Relaxed structures: Pt2Ge2TeSe

A uniaxial stress strained Pt2Ge2TeSe along [010]. Positive strain is tensile. The atoms and the rest of the lattice relaxed, so that the only stress is the imposed one.

Pt2Ge2TeSe (P21), relaxed in HSE06 (VASP):
{"group": "P2_1", "cell": {"a": 6.15, "b": 6.154, "c": 6.153, "beta": 90.88}, "sites": [["Ge", "2a", 0.1246, 0.6225, 0.8753], ["Ge", "2a", 0.3852, 0.3834, 0.3631], ["Pt", "2a", 0.0082, 0.4887, 0.2359], ["Pt", "2a", 0.4882, 0.5089, 0.7436], ["Se", "2a", 0.3807, 0.1185, 0.8689], ["Te", "2a", 0.1218, 0.878, 0.3727]]}

Pt2Ge2TeSe (P21), relaxed in PBEsol (GPAW):
{"group": "P2_1", "cell": {"a": 6.141, "b": 6.144, "c": 6.143, "beta": 91.02}, "sites": [["Ge", "2a", 0.1258, 0.6233, 0.8765], ["Ge", "2a", 0.3841, 0.3821, 0.3641], ["Pt", "2a", 0.0082, 0.4884, 0.2355], ["Pt", "2a", 0.4877, 0.509, 0.7436], ["Se", "2a", 0.3802, 0.1196, 0.8698], ["Te", "2a", 0.123, 0.8776, 0.3735]]}

Pt2Ge2TeSe (P21), -2% uniaxial strain along [010], relaxed in HSE06 (VASP):
{"group": "P2_1", "cell": {"a": 6.177, "b": 6.031, "c": 6.178, "beta": 90.94}, "sites": [["Ge", "2a", 0.1259, 0.6198, 0.8769], ["Ge", "2a", 0.3843, 0.3852, 0.3642], ["Pt", "2a", 0.0083, 0.4887, 0.2359], ["Pt", "2a", 0.4879, 0.5084, 0.7439], ["Se", "2a", 0.3804, 0.117, 0.8701], ["Te", "2a", 0.1231, 0.8809, 0.3745]]}

Pt2Ge2TeSe (P21), -2% uniaxial strain along [010], relaxed in PBEsol (GPAW):
{"group": "P2_1", "cell": {"a": 6.17, "b": 6.021, "c": 6.171, "beta": 91.08}, "sites": [["Ge", "2a", 0.1347, 0.6159, 0.6168], ["Ge", "2a", 0.3782, 0.8795, 0.1271], ["Pt", "2a", 0.2438, 0.9915, 0.4874], ["Pt", "2a", 0.2645, 0.5115, 0.9917], ["Se", "2a", 0.371, 0.3821, 0.3798], ["Te", "2a", 0.1246, 0.1193, 0.8756]]}

Pt2Ge2TeSe (P21), -2% uniaxial strain along [010], relaxed in r2SCAN (VASP):
{"group": "P2_1", "cell": {"a": 6.21, "b": 6.064, "c": 6.21, "beta": 90.84}, "sites": [["Ge", "2a", 0.1252, 0.6196, 0.8764], ["Ge", "2a", 0.3848, 0.3851, 0.3639], ["Pt", "2a", 0.0105, 0.4873, 0.235], ["Pt", "2a", 0.4864, 0.5099, 0.7419], ["Se", "2a", 0.3805, 0.1173, 0.87], ["Te", "2a", 0.1232, 0.8808, 0.3742]]}

Pt2Ge2TeSe (P21), -1% uniaxial strain along [010], relaxed in HSE06 (VASP):
{"group": "P2_1", "cell": {"a": 6.163, "b": 6.093, "c": 6.165, "beta": 90.91}, "sites": [["Ge", "2a", 0.1252, 0.6212, 0.8761], ["Ge", "2a", 0.3848, 0.3842, 0.3636], ["Pt", "2a", 0.0082, 0.4887, 0.2359], ["Pt", "2a", 0.488, 0.5086, 0.7438], ["Se", "2a", 0.3806, 0.1178, 0.8695], ["Te", "2a", 0.1225, 0.8794, 0.3736]]}

Pt2Ge2TeSe (P21), -1% uniaxial strain along [010], relaxed in PBEsol (GPAW):
{"group": "P2_1", "cell": {"a": 6.156, "b": 6.082, "c": 6.156, "beta": 91.05}, "sites": [["Ge", "2a", 0.1264, 0.622, 0.8774], ["Ge", "2a", 0.3836, 0.383, 0.3647], ["Pt", "2a", 0.0082, 0.4885, 0.2355], ["Pt", "2a", 0.4875, 0.5087, 0.7437], ["Se", "2a", 0.38, 0.1188, 0.8704], ["Te", "2a", 0.1237, 0.8791, 0.3744]]}

Pt2Ge2TeSe (P21), -1% uniaxial strain along [010], relaxed in r2SCAN (VASP):
{"group": "P2_1", "cell": {"a": 6.196, "b": 6.126, "c": 6.198, "beta": 90.81}, "sites": [["Ge", "2a", 0.1246, 0.621, 0.8756], ["Ge", "2a", 0.3852, 0.3843, 0.3633], ["Pt", "2a", 0.0104, 0.4873, 0.2349], ["Pt", "2a", 0.4867, 0.5103, 0.7417], ["Se", "2a", 0.3806, 0.1179, 0.8694], ["Te", "2a", 0.1225, 0.8793, 0.3733]]}

Pt2Ge2TeSe (P21), +1% uniaxial strain along [010], relaxed in HSE06 (VASP):
{"group": "P2_1", "cell": {"a": 6.138, "b": 6.216, "c": 6.141, "beta": 90.86}, "sites": [["Ge", "2a", 0.124, 0.6237, 0.8746], ["Ge", "2a", 0.3856, 0.3827, 0.3625], ["Pt", "2a", 0.0082, 0.4885, 0.2358], ["Pt", "2a", 0.4884, 0.5093, 0.7434], ["Se", "2a", 0.3809, 0.119, 0.8684], ["Te", "2a", 0.1212, 0.8767, 0.3718]]}

Pt2Ge2TeSe (P21), +1% uniaxial strain along [010], relaxed in PBEsol (GPAW):
{"group": "P2_1", "cell": {"a": 6.128, "b": 6.205, "c": 6.13, "beta": 90.99}, "sites": [["Ge", "2a", 0.1251, 0.6246, 0.8757], ["Ge", "2a", 0.3845, 0.3813, 0.3636], ["Pt", "2a", 0.0081, 0.4883, 0.2355], ["Pt", "2a", 0.4879, 0.5094, 0.7434], ["Se", "2a", 0.3804, 0.1204, 0.8692], ["Te", "2a", 0.1224, 0.8761, 0.3726]]}

Pt2Ge2TeSe (P21), +1% uniaxial strain along [010], relaxed in r2SCAN (VASP):
{"group": "P2_1", "cell": {"a": 6.171, "b": 6.249, "c": 6.174, "beta": 90.77}, "sites": [["Ge", "2a", 0.1238, 0.6232, 0.8741], ["Ge", "2a", 0.3859, 0.383, 0.3624], ["Pt", "2a", 0.0103, 0.487, 0.2348], ["Pt", "2a", 0.4872, 0.5112, 0.7413], ["Se", "2a", 0.3808, 0.1189, 0.8686], ["Te", "2a", 0.1212, 0.8767, 0.3717]]}

Pt2Ge2TeSe (P21), +2% uniaxial strain along [010], relaxed in HSE06 (VASP):
{"group": "P2_1", "cell": {"a": 6.126, "b": 6.278, "c": 6.13, "beta": 90.84}, "sites": [["Ge", "2a", 0.1235, 0.6247, 0.8738], ["Ge", "2a", 0.386, 0.3822, 0.3621], ["Pt", "2a", 0.0082, 0.4884, 0.2357], ["Pt", "2a", 0.4885, 0.5098, 0.7432], ["Se", "2a", 0.381, 0.1194, 0.8681], ["Te", "2a", 0.1206, 0.8755, 0.3711]]}

Pt2Ge2TeSe (P21), +2% uniaxial strain along [010], relaxed in PBEsol (GPAW):
{"group": "P2_1", "cell": {"a": 6.115, "b": 6.267, "c": 6.118, "beta": 90.96}, "sites": [["Ge", "2a", 0.1246, 0.6257, 0.8749], ["Ge", "2a", 0.385, 0.3806, 0.3631], ["Pt", "2a", 0.0081, 0.4881, 0.2354], ["Pt", "2a", 0.488, 0.5099, 0.7432], ["Se", "2a", 0.3806, 0.1209, 0.8688], ["Te", "2a", 0.1218, 0.8748, 0.3717]]}

Pt2Ge2TeSe (P21), +2% uniaxial strain along [010], relaxed in r2SCAN (VASP):
{"group": "P2_1", "cell": {"a": 6.159, "b": 6.311, "c": 6.162, "beta": 90.75}, "sites": [["Ge", "2a", 0.1235, 0.6242, 0.8735], ["Ge", "2a", 0.3861, 0.3825, 0.362], ["Pt", "2a", 0.0103, 0.4868, 0.2346], ["Pt", "2a", 0.4875, 0.5118, 0.741], ["Se", "2a", 0.3809, 0.1191, 0.8683], ["Te", "2a", 0.1206, 0.8756, 0.3709]]}

Pt2Ge2TeSe (P21), +2% uniaxial strain along [010], other dimensions held, relaxed in HSE06 (VASP):
{"group": "P2_1", "cell": {"a": 6.149, "b": 6.278, "c": 6.153, "beta": 90.9}, "sites": [["Ge", "2a", 0.1237, 0.6242, 0.874], ["Ge", "2a", 0.3859, 0.3826, 0.3621], ["Pt", "2a", 0.0084, 0.4884, 0.2357], ["Pt", "2a", 0.4885, 0.5098, 0.7431], ["Se", "2a", 0.381, 0.1191, 0.8681], ["Te", "2a", 0.1209, 0.8759, 0.3714]]}

Pt2Ge2TeSe (P21), +2% uniaxial strain along [010], other dimensions held, relaxed in PBEsol (GPAW):
{"group": "P2_1", "cell": {"a": 6.141, "b": 6.267, "c": 6.143, "beta": 91.02}, "sites": [["Ge", "2a", 0.1248, 0.6252, 0.8752], ["Ge", "2a", 0.3848, 0.381, 0.3632], ["Pt", "2a", 0.0082, 0.4881, 0.2354], ["Pt", "2a", 0.488, 0.5099, 0.7431], ["Se", "2a", 0.3806, 0.1205, 0.8689], ["Te", "2a", 0.122, 0.8753, 0.3721]]}

Pt2Ge2TeSe (P21), +2% uniaxial strain along [010], other dimensions held, relaxed in r2SCAN (VASP):
{"group": "P2_1", "cell": {"a": 6.184, "b": 6.311, "c": 6.185, "beta": 90.78}, "sites": [["Ge", "2a", 0.1235, 0.6237, 0.8736], ["Ge", "2a", 0.3861, 0.3828, 0.362], ["Pt", "2a", 0.0105, 0.4867, 0.2346], ["Pt", "2a", 0.4874, 0.5119, 0.7409], ["Se", "2a", 0.3809, 0.1188, 0.8684], ["Te", "2a", 0.1209, 0.876, 0.3713]]}
